Relaxed structures: Cu2NiAl

In Cu2NiAl, every Ni atom was replaced by Co, Ag or Au. Each began in the structure of Cu2NiAl, and the atoms and the lattice relaxed within its symmetry.

Cu2NiAl (Fm-3m), unstable to distortion according to a learned potential, relaxed in PBE (Quantum ESPRESSO):
{"group": "Fm-3m", "cell": {"a": 5.788}, "sites": [["Al", "4a", 0, 0, 0], ["Cu", "8c", 0.25, 0.25, 0.25], ["Ni", "4b", 0, 0, 0.5]]}

Cu2NiAl (Fm-3m), unstable to distortion according to a learned potential, relaxed in r2SCAN (VASP):
{"group": "Fm-3m", "cell": {"a": 5.721}, "sites": [["Al", "4a", 0, 0, 0], ["Cu", "8c", 0.25, 0.25, 0.25], ["Ni", "4b", 0, 0, 0.5]]}

Cu2AuAl (Fm-3m), unstable to distortion according to a learned potential, relaxed in PBE (Quantum ESPRESSO):
{"group": "Fm-3m", "cell": {"a": 6.093}, "sites": [["Al", "4a", 0, 0, 0], ["Au", "4b", 0, 0, 0.5], ["Cu", "8c", 0.25, 0.25, 0.25]]}

Cu2AuAl (Fm-3m), unstable to distortion according to a learned potential, relaxed in r2SCAN (VASP):
{"group": "Fm-3m", "cell": {"a": 6.032}, "sites": [["Al", "4a", 0, 0, 0], ["Au", "4b", 0, 0, 0.5], ["Cu", "8c", 0.25, 0.25, 0.25]]}

Cu2AgAl (Fm-3m), held on the lattice of Cu2NiAl, relaxed in PBEsol (GPAW):
{"group": "Fm-3m", "cell": {"a": 5.718}, "sites": [["Ag", "4b", 0, 0, 0.5], ["Al", "4a", 0, 0, 0], ["Cu", "8c", 0.25, 0.25, 0.25]]}

Cu2AgAl (Fm-3m), held on the lattice of Cu2NiAl, relaxed in PBE (Quantum ESPRESSO):
{"group": "Fm-3m", "cell": {"a": 5.788}, "sites": [["Ag", "4b", 0, 0, 0.5], ["Al", "4a", 0, 0, 0], ["Cu", "8c", 0.25, 0.25, 0.25]]}

Cu2AgAl (Fm-3m), held on the lattice of Cu2NiAl, relaxed in r2SCAN (VASP):
{"group": "Fm-3m", "cell": {"a": 5.721}, "sites": [["Ag", "4b", 0, 0, 0.5], ["Al", "4a", 0, 0, 0], ["Cu", "8c", 0.25, 0.25, 0.25]]}
